Crystal record: Al2TaC2 (C2/c)

Al2TaC2 was built from Zr2TaC2 (C2/c) by replacing Zr by Al.

Method
The DFT code relaxed the cell in r2SCAN, with the DFT code's soft PAW datasets, plane waves to 500 eV, Gaussian smearing of 0.1 eV. A copy was also relaxed with the hybrid HSE06 and PBEsol.

Computing times, on virtual CPUs of a shared AMD EPYC server
Method | k-points | One run
r2SCAN | 6×6×6 | 39 s on 1 CPU
PBEsol | 6×6×6 | 30 s on 1 CPU
r2SCAN+D3(BJ)-ATM | 6×6×6 | 66 s on 1 CPU
HSE06 | 6×6×6 | 62 s on 2 CPUs
One run is the wall time to compute the 10-atom cell from scratch, at fixed geometry with those k-points, plus any analysis of its bands, orbitals and charges, which differs between methods.

The formation energy's elemental references include diamond-cubic C. HSE06 tends to make a metal's bands too wide and its moments too large, so a GGA is often nearer to measurement. The density of states is a broadened average over interpolated bands, and can be 20% or more from the value at the Fermi level itself.

Structure
data_Al2TaC2
_symmetry_space_group_name_H-M 'C2/c'
_symmetry_Int_Tables_number 15
_cell_length_a 5.365
_cell_length_b 8.693
_cell_length_c 5.387
_cell_angle_alpha 90
_cell_angle_beta 110.9
_cell_angle_gamma 90
loop_
_atom_site_label
_atom_site_fract_x
_atom_site_fract_y
_atom_site_fract_z
C1 0.2515 0.418 0.0018
Al1 0 0.0834 0.25
Al2 0 0.2444 0.75
Ta1 0 0.4223 0.25

Properties
Property | Method and value
Formation energy (eV/atom) | r2SCAN gives −0.038, HSE06 gives 0.002, PBEsol gives 0.029
Volume per atom (Å³) | r2SCAN gives 11.73, HSE06 gives 11.71, PBEsol gives 11.65
Bulk modulus (GPa) | r2SCAN gives 181, HSE06 gives 181, PBEsol gives 179
Density of states at E_F (states/eV per atom) | r2SCAN gives 0.23, HSE06 gives 0.20, PBEsol gives 0.26
Shear modulus (GPa) | r2SCAN gives 81, HSE06 gives 84, PBEsol gives 81
Debye temperature from elasticity (K) | r2SCAN gives 488, HSE06 gives 496, PBEsol gives 485

It has no band gap in r2SCAN, and the states at the Fermi level are mainly Ta d and C p. It has none in HSE06 either. The machine-learned potential PET-OMat-S disagrees on the shear modulus, giving 39 GPa.

Stability
At 0 K, PBEsol finds no imaginary vibration at the zone centre.